Crystal record: Mn4Sn4O13 (F-43m)

The starting structure is that of Ru4Pb4O13 (F-43m), with Ru replaced by Mn, and Pb replaced by Sn.

VASP relaxed the atoms and the lattice in PBE+U, with PBE PAW potentials (O, Mn_pv, Sn_d), a 520 eV cutoff, Gaussian smearing of 0.05 eV, U = 3.9 eV on Mn d and 4×4×4 k-points along the computed cell's own vectors. r2SCAN was run once at that geometry, with no U, from the same starting spins. The spins are collinear and spin–orbit coupling is left out, so no moment has an orbital part. An atom's moment is the part within a sphere round it, so the atoms' moments needn't add up to the cell's. In a test, such moments on V to Ni lay typically 0.2 to 0.4 μB from measured ordered moments. In a test, a search of spin orders like the one below ended with antiparallel spins for three in four known antiferromagnets, and with parallel ones for seven in eight ferromagnets.

Computing times, on virtual CPUs of a shared server
Method | k-points | Work | Runs | Total CPU time
PBE+U (VASP) | 4×4×4 | 1 cell of 21 atoms, relaxed | 5 | 1.7 h
r2SCAN (VASP) | 4×4×4 | 1 cell of 21 atoms, fixed geometry | 1 | 22 min
A total includes any relaxation, mostly from another method's geometry, and further runs for band edges, spin states, other properties or references, whose cells and meshes can differ.

In a metal, r2SCAN tends to overstate moments. The PBE+U formation energy is against the pure elements, each relaxed by the same method but with no U on Mn. It includes the fitted corrections of Wang et al. (2021) that the Materials Project uses: −0.687 eV for each O and −1.668 eV for each Mn. In a test on known compounds, such values lay typically 0.05 eV per atom from measured enthalpies, and over 0.18 in one case of ten. It doesn't show whether the crystal is stable against other compounds.

The crystal is cubic, F-43m (No. 216), with a = 9.955 Å. These and the sites are of the conventional cell, and the computed one has 21 atoms.

Element | Site | Position | Spin moment in PBE+U (μB) | Spin moment in r2SCAN (μB)
O | 24g | 0.0446, 1/4, 3/4 | −0.14 | −0.08
O | 24f | 0, 0, 0.2998 | −0.17 | −0.08
O | 4c | 1/4, 1/4, 1/4 | −0.07 | −0.06
Mn | 16e | 0.1245, 0.1245, 0.6245 | 3.13 | 2.83
Sn | 16e | 0.1213, 0.1213, 0.1213 | −0.15 | −0.12

Net spin moment of the 21-atom cell: PBE+U gives 10.00 μB, r2SCAN gives 10.00 μB
Formation energy: PBE+U gives −1.724 eV/atom
Volume: PBE+U gives 11.74 Å³ per atom

In PBE+U the state given has parallel spins, and no gap or one of under 0.1 eV. Its spins started with sizes of 5 μB on Mn. The crystal was first relaxed from a start with parallel spins, and two other patterns of signs were then tried at that geometry. The first state is the one given. The nearest other had antiparallel spins that don't cancel, with a net moment of 4.67 μB for this cell, and lay 64 meV per atom of Mn above it. An order that wasn't tried may lie lower. The relaxation kept the symmetry of the atoms and their starting spins. Any distortions of under 0.02 Å were then averaged out.